Ba3Sr2N2S2 (Cm)

This crystal was modelled from Sr5N2S2 (C2/m) by replacing 60% of the Sr by Ba in an ordered pattern.

r2SCAN: meta-GGA DFT (our DFT code), gave the structure
HSE06: hybrid DFT (our DFT code), relaxed for itself
PBEsol: plane-wave DFT (our DFT code), relaxed for itself
SevenNet-0+D3(BJ): machine-learned potential, relaxed for itself

Computing times, on virtual CPUs of a shared AMD EPYC server
Method | k-points | One run
r2SCAN (our DFT code) | 5×5×4 | 1.9 min on 1 CPU
PBEsol (our DFT code) | 5×5×4 | 46 s on 1 CPU
r2SCAN+SOC (our DFT code) | 5×5×4 | 81 s on 2 CPUs
mBEEF (VASP) | 5×5×4 | not given
DD-RSH-CAM (our DFT code) | 3×3×2 | 85 s on 1 CPU
HSE06 (our DFT code) | 3×3×2 | 65 s on 1 CPU
SevenNet-0+D3(BJ) | n/a | under 1 s on 1 CPU
One run is the wall time to compute the 9-atom cell from scratch, at fixed geometry with those k-points, plus any analysis of its bands, orbitals and charges, which differs between methods. One run of DD-RSH-CAM (our DFT code) leaves out the run for its permittivity. Semilocal runs correct the energies, forces and stresses of HSE06 (our DFT code) for a coarse k-mesh, and a single run's time leaves them out.

The formation energy's elemental references include the S8 molecule. The HSE06 k-mesh is coarse, which can put its gap about 0.05 eV off.

The crystal is monoclinic (Cm). Its primitive cell in extended XYZ format, in Å:
9
Lattice="7.4644 -2.4855 0.0909 7.4644 2.4855 0.0909 -4.8917 0 6.8248" pbc="T T T"
N -0.533 0 2.782
N 10.416 0 4.203
S 5.602 0 0.156
S 4.448 0 6.711
Sr 14.912 0 0.183
Sr 2.334 0 4.436
Ba -1.794 0 5.065
Ba 11.839 0 1.932
Ba 7.854 0 2.741

Property | r2SCAN | HSE06 | PBEsol | SevenNet-0+D3(BJ)
Band gap (eV) | 0.89 | 1.45 | 0.64 | n/a
Formation energy (eV/atom) | −1.352 | −1.182 | −1.201 | −1.237
Volume per atom (Å³) | 28.38 | 28.24 | 27.25 | 28.80
Bulk modulus (GPa) | n/a | 41 | 42 | 34
Harmonic-mean electron mass (m_e) | 0.368 | 0.353 | 0.329 | n/a
Shear modulus (GPa) | n/a | 16 | 16 | 15
Debye temperature from elasticity (K) | n/a | 210 | 210 | 199

In r2SCAN the gap is indirect; the valence edge is mainly N p. The hybrid DD-RSH-CAM in our DFT code disagrees on the band gap, giving 1.84 eV.

At 0 K, r2SCAN finds no imaginary vibration at the zone centre. Its r2SCAN energy of mixing from Sr5N2S2 and Ba5N2S2 in the C2/m structure is +16 meV/atom.